Relaxed structures: NiO2

Shear strain was applied to NiO2 between [1-100] and [0001]. The strain is the decrease of the right angle between them, in hundredths of a radian. Only the atoms relaxed in the strained cells.

NiO2 (P-3m1), +1.2% shear strain between [1-100] and [0001], relaxed in HSE06+D3 (VASP) (doubtful: two programs disagree under rVV10):
{"group": "C2/m", "cell": {"a": 4.782, "b": 2.761, "c": 4.581, "beta": 90.69}, "sites": [["Ni", "2a", 0, 0, 0], ["O", "4i", 0.1691, 0.5, 0.2035]]}

NiO2 (P-3m1), +1.2% shear strain between [1-100] and [0001], relaxed in rVV10 (our DFT code) (doubtful: it relaxed to a cell whose proportions differ from the given one's by over 8%):
{"group": "C2/m", "cell": {"a": 4.924, "b": 2.843, "c": 4.282, "beta": 90.69}, "sites": [["Ni", "2a", 0, 0, 0], ["O", "4i", 0.1689, 0.5, 0.2215]]}

NiO2 (P-3m1), +1.2% shear strain between [1-100] and [0001], relaxed in r2SCAN+D3(BJ) (our DFT code) (doubtful: two programs disagree under rVV10):
{"group": "C2/m", "cell": {"a": 4.803, "b": 2.773, "c": 4.396, "beta": 90.69}, "sites": [["Ni", "2a", 0, 0, 0], ["O", "4i", 0.169, 0.5, 0.2136]]}

NiO2 (P-3m1), +1.2% shear strain between [1-100] and [0001], relaxed in LDA (VASP) (doubtful: it relaxed to a cell whose proportions differ from the given one's by over 8%):
{"group": "C2/m", "cell": {"a": 4.801, "b": 2.772, "c": 4.152, "beta": 90.69}, "sites": [["Ni", "2a", 0, 0, 0], ["O", "4i", 0.1689, 0.5, 0.222]]}

NiO2 (P-3m1), +2.4% shear strain between [1-100] and [0001], relaxed in HSE06+D3 (VASP) (doubtful: two programs disagree under rVV10):
{"group": "C2/m", "cell": {"a": 4.782, "b": 2.761, "c": 4.581, "beta": 91.38}, "sites": [["Ni", "2a", 0, 0, 0], ["O", "4i", 0.1714, 0.5, 0.2035]]}

NiO2 (P-3m1), +2.4% shear strain between [1-100] and [0001], relaxed in rVV10 (our DFT code) (doubtful: it relaxed to a cell whose proportions differ from the given one's by over 8%):
{"group": "C2/m", "cell": {"a": 4.924, "b": 2.843, "c": 4.283, "beta": 91.38}, "sites": [["Ni", "2a", 0, 0, 0], ["O", "4i", 0.1711, 0.5, 0.2215]]}

NiO2 (P-3m1), +2.4% shear strain between [1-100] and [0001], relaxed in r2SCAN+D3(BJ) (our DFT code) (doubtful: two programs disagree under rVV10):
{"group": "C2/m", "cell": {"a": 4.804, "b": 2.773, "c": 4.396, "beta": 91.38}, "sites": [["Ni", "2a", 0, 0, 0], ["O", "4i", 0.1713, 0.5, 0.2136]]}

NiO2 (P-3m1), +2.4% shear strain between [1-100] and [0001], relaxed in LDA (VASP) (doubtful: it relaxed to a cell whose proportions differ from the given one's by over 8%):
{"group": "C2/m", "cell": {"a": 4.801, "b": 2.772, "c": 4.153, "beta": 91.38}, "sites": [["Ni", "2a", 0, 0, 0], ["O", "4i", 0.1712, 0.5, 0.222]]}

NiO2 (P-3m1), +3.6% shear strain between [1-100] and [0001], relaxed in HSE06+D3 (VASP) (doubtful: two programs disagree under rVV10):
{"group": "C2/m", "cell": {"a": 4.783, "b": 2.761, "c": 4.581, "beta": 92.07}, "sites": [["Ni", "2a", 0, 0, 0], ["O", "4i", 0.1736, 0.5, 0.2035]]}

NiO2 (P-3m1), +3.6% shear strain between [1-100] and [0001], relaxed in rVV10 (our DFT code) (doubtful: it relaxed to a cell whose proportions differ from the given one's by over 8%):
{"group": "C2/m", "cell": {"a": 4.924, "b": 2.843, "c": 4.283, "beta": 92.06}, "sites": [["Ni", "2a", 0, 0, 0], ["O", "4i", 0.1734, 0.5, 0.2216]]}

NiO2 (P-3m1), +3.6% shear strain between [1-100] and [0001], relaxed in r2SCAN+D3(BJ) (our DFT code) (doubtful: two programs disagree under rVV10):
{"group": "C2/m", "cell": {"a": 4.804, "b": 2.773, "c": 4.396, "beta": 92.07}, "sites": [["Ni", "2a", 0, 0, 0], ["O", "4i", 0.1736, 0.5, 0.2136]]}

NiO2 (P-3m1), +3.6% shear strain between [1-100] and [0001], relaxed in LDA (VASP) (doubtful: it relaxed to a cell whose proportions differ from the given one's by over 8%):
{"group": "C2/m", "cell": {"a": 4.801, "b": 2.772, "c": 4.153, "beta": 92.06}, "sites": [["Ni", "2a", 0, 0, 0], ["O", "4i", 0.1734, 0.5, 0.222]]}
